Orthorhombic Ag5Cu2Au from first principles

This crystal was modelled from Ag5Cu3 (Pmm2) by replacing 33.3% of the Cu by Au in an ordered pattern.

Method
The geometry is from r2SCAN (VASP, 500 eV cutoff) under symmetry constraints. Single-point runs followed with the hybrid HSE06 (VASP). Values from PBEsol (VASP) and the machine-learned potential MACE-MPA-0 follow a separate relaxation.

Computing times, on virtual CPUs of a shared Intel Xeon server
Method | k-points | One run
r2SCAN (VASP) | 12×6×5 | not given
r2SCAN (GPAW) | 12×6×5 | 2.9 min on 8 CPUs
PBEsol (VASP) | 12×6×5 | not given
mBEEF (VASP) | 12×6×5 | not given
HSE06 (VASP) | 10×6×4 | not given
MACE-MPA-0 | n/a | under 1 s on 1 CPU
One run is the wall time to compute the 8-atom cell from scratch, at fixed geometry with those k-points, plus any analysis of its bands, orbitals and charges, which differs between methods. HSE06 (VASP) takes its exact exchange from every second k-point along each axis.

HSE06 tends to make a metal's bands too wide and its moments too large, so a GGA is often nearer to measurement. The density of states is a broadened average over interpolated bands, and can be 20% or more from the value at the Fermi level itself.

Structure
The crystal is orthorhombic (Pmm2). Its primitive cell in extended XYZ format, in Å:
8
Lattice="2.9147 0 0 0 5.8211 0 0 0 7.4927" pbc="T T T"
Au 0 0 0.065
Cu 1.457 1.451 1.744
Cu 1.457 4.37 1.744
Ag 0 0 3.465
Ag 0 2.911 0.036
Ag 0 2.911 3.448
Ag 1.457 1.458 5.493
Ag 1.457 4.363 5.493

Stability
At 0 K, MACE-MPA-0 finds no imaginary vibration in a supercell of 64 atoms. Its r2SCAN energy of mixing from Ag5Cu3 and Ag5Au3 in the Pmm2 structure is −15 meV/atom.

Properties
Formation energy (eV/atom): r2SCAN gives 0.019, PBEsol gives 0.015, MACE-MPA-0 gives 0.021
Volume per atom (Å³): r2SCAN gives 15.89, PBEsol gives 15.37, MACE-MPA-0 gives 16.52
Bulk modulus (GPa): MACE-MPA-0 gives 94
Density of states within 0.4 eV of E_F (states/eV per atom): r2SCAN gives 0.27, HSE06 gives 0.23, PBEsol gives 0.27

It has no band gap in r2SCAN. It has none in HSE06 either.